Relaxed structures: SbSeI

In SbSeI, one Se atom in 8 was replaced by P, S or As. All runs used one cell of 24 atoms, in which the atoms and the lattice relaxed.

As substituting for Se in SbSeI (Pnma), 1 in 8, relaxed in PBE+D3(BJ) (VASP):
24
Lattice="0 -8.1735 0 8.663 0 -0.0177 -0.0219 4.0867 10.3793" pbc="T T T"
As 7.131 -5.108 0.532
Se 7.227 -1.022 0.498
Sb 1.058 -5.108 1.269
Sb 1.107 -1.022 1.321
I 4.204 -7.169 1.795
I 4.204 -3.048 1.795
I 8.472 -3.067 3.31
I 8.472 1.024 3.31
Sb 5.378 -5.108 3.871
Sb 5.381 -1.022 3.871
Se 2.84 -5.108 4.673
Se 2.847 -1.022 4.674
Se 5.771 -3.072 5.738
Se 5.771 1.029 5.738
Sb 3.238 -3.074 6.547
Sb 3.238 1.03 6.547
I 0.187 -5.108 6.868
I 0.125 -1.022 6.943
I 4.45 -1.022 8.618
I 4.441 3.065 8.62
Sb 7.601 -3.028 9.078
Sb 7.601 0.985 9.078
Se 1.476 -3.081 9.823
Se 1.476 1.037 9.823
